Ge3SnSi2N8 (C2)

This crystal was modelled from Ge3Si3N8 (C2; itself made from Si3N4 by substitution) by replacing 33.3% of the Si by Sn in an ordered pattern.

Method
The geometry is from PBEsol (420 eV cutoff) under symmetry constraints. Single-point runs followed with the hybrid HSEsol and r2SCAN. Values from the machine-learned potential MACE-MPA-0 follow a separate relaxation.

Structure
Monoclinic, C2 (No. 5), with a = 9.557 Å, b = 6.879 Å, c = 6.689 Å, β = 134.1°
N 4c (0.227, 0.715, 0.255), 4c (0.042, 0.468, 0.781), 4c (0.042, 0.020, 0.812), 4c (0.257, 0.296, 0.287)
Sn 2b (0, 0.639, 1/2)
Si 4c (0.246, 0.502, 0.129)
Ge 4c (0.107, 0.247, 0.358), 2a (0, 0.867, 0)

Si has 4 N at 1.72 to 1.78 Å; Sn has 4 N at 2.00 Å; Ge has 4 N at 1.83 to 1.89 Å.

Stability
At 0 K, PBEsol finds no imaginary vibration at the zone centre. Its PBEsol energy of mixing from Ge3Si3N8 and Ge3Sn3N8 in the C2 structure is +17 meV/atom.

Properties
Property | Method and value
Band gap (eV) | PBEsol gives 1.90, HSEsol gives 3.33, r2SCAN gives 2.40
Formation energy (eV/atom) | PBEsol gives −0.368, MACE-MPA-0 gives −0.303
Volume per atom (Å³) | PBEsol gives 11.28, MACE-MPA-0 gives 11.72
Mean static permittivity | PBEsol gives 12.5
Bulk modulus (GPa) | PBEsol gives 197, MACE-MPA-0 gives 185
Harmonic-mean electron mass (m_e) | PBEsol gives 0.273, r2SCAN gives 0.281

In PBEsol the gap is indirect; the valence edge is mainly N p; the conduction edge is mainly N s and Ge s.

Computing times, on virtual CPUs of a shared Intel Xeon (Granite Rapids) server
Method | k-points | One run
PBEsol | 5×5×5 | 2 min on 1 CPU
r2SCAN | 5×5×5 | 77 s on 1 CPU
HSEsol | 3×3×3 | 4.5 min on 1 CPU
MACE-MPA-0 | n/a | under 1 s on 1 CPU
One run is the wall time to compute the 14-atom cell from scratch, at fixed geometry with those k-points, plus any analysis of its bands, orbitals and charges, which differs between methods.